Ru2NiCoAl4 (P4/mmm)

Ru2NiCoAl4 was built from Ru2RhCoAl4 (P4/mmm; itself made from RuAl by substitution) by replacing Rh by Ni.

The geometry is from r2SCAN (VASP, 500 eV cutoff) under symmetry constraints. Single-point runs followed with the hybrid HSE06 (VASP) and RPA@r2SCAN (VASP). Values from the machine-learned potential SevenNet-0 follow a separate relaxation.

Computing times, on virtual CPUs of a shared AMD EPYC server
Method | k-points | One run
r2SCAN (VASP) | 9×9×7 | not given
r2SCAN (GPAW) | 9×9×7 | 74 s on 8 CPUs
OFR2 (VASP) | 9×9×7 | not given
SCAN (VASP) | 9×9×7 | not given
HSE06 (VASP) | 8×8×6 | not given
RPA@r2SCAN (VASP) | n/a | not given
SevenNet-0 | n/a | under 1 s on 1 CPU
One run is the wall time to compute the 8-atom cell from scratch, at fixed geometry with those k-points, plus any analysis of its bands, orbitals and charges, which differs between methods. HSE06 (VASP) takes its exact exchange from every second k-point along each axis. The RPA's time for a cell covers about twenty starts of its program, on the primitive cell and several k-meshes, which count as one run.

The properties listed below are for a state with no moment on Co or Ni. The RPA's numerical error is about 5 meV per atom in a crystal with a clear gap and 15 in one without, or at times three times that, so it doesn't resolve smaller differences. Its formation energies count from magnetic elements whose own energies can be 0.1 to 0.2 eV per atom off. HSE06 tends to make a metal's bands too wide and its moments too large, so a GGA is often nearer to measurement. The density of states is a broadened average over interpolated bands, and can be 20% or more from the value at the Fermi level itself.

data_Ru2NiCoAl4
_symmetry_space_group_name_H-M 'P4/mmm'
_symmetry_Int_Tables_number 123
_cell_length_a 4.165
_cell_length_b 4.165
_cell_length_c 5.754
_cell_angle_alpha 90
_cell_angle_beta 90
_cell_angle_gamma 90
loop_
_atom_site_label
_atom_site_fract_x
_atom_site_fract_y
_atom_site_fract_z
Al1 0 0.5 0.2527
Co1 0.5 0.5 0.5
Ru1 0 0 0
Ru2 0.5 0.5 0
Ni1 0 0 0.5

Property | Method and value
Formation energy (eV/atom) | r2SCAN gives −0.687, RPA@r2SCAN gives −0.615, SevenNet-0 gives −0.714
Volume per atom (Å³) | r2SCAN gives 12.48, SevenNet-0 gives 12.74
Bulk modulus (GPa) | SevenNet-0 gives 202
Density of states at E_F (states/eV per atom) | r2SCAN gives 0.46, HSE06 gives 0.25

It has no band gap in r2SCAN, and the states at the Fermi level are mainly Ru d and Co d. It has none in HSE06 either.

At 0 K, SevenNet-0 finds no imaginary vibration in a supercell of 64 atoms.